Crystal record: NaPF6 (R-3m)

The starting structure is that of KAsF6 (R-3m), with As replaced by P and K replaced by Na.

Method
The geometry is from PBE (Quantum ESPRESSO, 45 Ry cutoff) under symmetry constraints. Single-point runs followed with the hybrid HSE06 (VASP). Values from the machine-learned potential PET-MAD-S 1.6 follow a separate relaxation.

Computing times, on virtual CPUs of a shared server
Method | k-points | One run
PBE (Quantum ESPRESSO) | 6×6×6 | 91 s on 1 CPU
r2SCAN (GPAW) | 6×6×6 | not given
HSE06 (VASP) | 3×3×3 | not given
PET-MAD-S 1.6 | n/a | under 1 s on 1 CPU
One run is the wall time to compute the 8-atom cell from scratch, at fixed geometry with those k-points, plus any analysis of its bands, orbitals and charges, which differs between methods.

A machine-learned potential finds that this structure, once disturbed, distorts and gains at least 19 meV per atom. The formation energy's elemental references include orthorhombic P.

Structure
The crystal is trigonal (R-3m). Its primitive cell in JSON:
{"lattice_angstrom": [[3.7299, 2.1535, 2.1463], [-3.7299, 2.1535, 2.1463], [0.0, -4.3069, 2.1463]], "species": ["F", "F", "F", "F", "F", "F", "Na", "P"], "fractional": [[0.7478, 0.0569, 0.7478], [0.0569, 0.7478, 0.7478], [0.2522, 0.2522, 0.9431], [0.9431, 0.2522, 0.2522], [0.2522, 0.9431, 0.2522], [0.7478, 0.7478, 0.0569], [0.5, 0.5, 0.5], [0.0, 0.0, 0.0]]}

Properties
Property | Method and value
Band gap (eV) | PBE gives 6.65, HSE06 gives 9.07
Formation energy (eV/atom) | PBE gives −2.669, PET-MAD-S 1.6 gives −2.943
Volume per atom (Å³) | PBE gives 12.93, PET-MAD-S 1.6 gives 11.26
Harmonic-mean electron mass (m_e) | PBE gives 0.631

In PBE the gap is direct; the valence edge is mainly F p. In VASP, PBE gives a volume per atom of 12.53 Å³.

Experiment
A sample of this composition has been made, with a cell that fits Fm-3m (quoted by Mazej et al., 2007).

Stability
At 0 K, PBE finds it unstable, with imaginary vibration at the zone centre (down to 68i cm⁻¹).